Relaxed structures: IrSi

In IrSi, every Si atom was replaced by Ga or Pb. Each began in the structure of IrSi, and the atoms and the lattice relaxed within its symmetry.

IrSi (Pnma), relaxed in r2SCAN (VASP):
{"group": "Pnma", "cell": {"a": 5.545, "b": 3.269, "c": 6.263}, "sites": [["Ir", "4c", 0.0024, 0.25, 0.7947], ["Si", "4c", 0.1815, 0.25, 0.4362]]}

IrSi (Pnma), relaxed in LDA (Quantum ESPRESSO):
{"group": "Pnma", "cell": {"a": 5.498, "b": 3.23, "c": 6.215}, "sites": [["Ir", "4c", 0.0042, 0.25, 0.7959], ["Si", "4c", 0.1825, 0.25, 0.4362]]}

IrSi (Pnma), relaxed in vdW-DF-cx (SIESTA):
{"group": "Pnma", "cell": {"a": 5.573, "b": 3.253, "c": 6.305}, "sites": [["Ir", "4c", 0.0032, 0.25, 0.7966], ["Si", "4c", 0.1821, 0.25, 0.4371]]}

IrGa (Pnma), relaxed in r2SCAN (VASP):
{"group": "Pnma", "cell": {"a": 6.161, "b": 2.958, "c": 6.512}, "sites": [["Ga", "4c", 0.1833, 0.25, 0.4502], ["Ir", "4c", 0.0106, 0.25, 0.8111]]}

IrGa (Pnma), relaxed in PBEsol (VASP):
{"group": "Pnma", "cell": {"a": 6.284, "b": 2.895, "c": 6.448}, "sites": [["Ga", "4c", 0.1819, 0.25, 0.4519], ["Ir", "4c", 0.0121, 0.25, 0.8162]]}

IrPb (Cmcm), relaxed in r2SCAN (VASP):
{"group": "Cmcm", "cell": {"a": 4.147, "b": 7.189, "c": 5.663}, "sites": [["Ir", "4b", 0, 0.5, 0], ["Pb", "4c", 0, 0.1668, 0.25]]}

IrPb (Cmcm), relaxed in LDA (Quantum ESPRESSO):
{"group": "Cmcm", "cell": {"a": 4.09, "b": 7.083, "c": 5.578}, "sites": [["Ir", "4b", 0, 0.5, 0], ["Pb", "4c", 0, 0.1666, 0.75]]}

IrPb (Cmcm), relaxed in vdW-DF-cx (SIESTA):
{"group": "Cmcm", "cell": {"a": 4.18, "b": 7.245, "c": 5.604}, "sites": [["Ir", "4b", 0, 0.5, 0], ["Pb", "4c", 0, 0.1667, 0.25]]}

IrGa (Pnma), held on the lattice of IrSi, relaxed in r2SCAN (VASP):
{"group": "Pnma", "cell": {"a": 5.545, "b": 3.269, "c": 6.262}, "sites": [["Ga", "4c", 0.178, 0.25, 0.4358], ["Ir", "4c", 0.0132, 0.25, 0.8048]]}

IrGa (Pnma), held on the lattice of IrSi, relaxed in PBEsol (VASP):
{"group": "Pnma", "cell": {"a": 5.533, "b": 3.243, "c": 6.261}, "sites": [["Ga", "4c", 0.1759, 0.25, 0.437], ["Ir", "4c", 0.0136, 0.25, 0.8072]]}
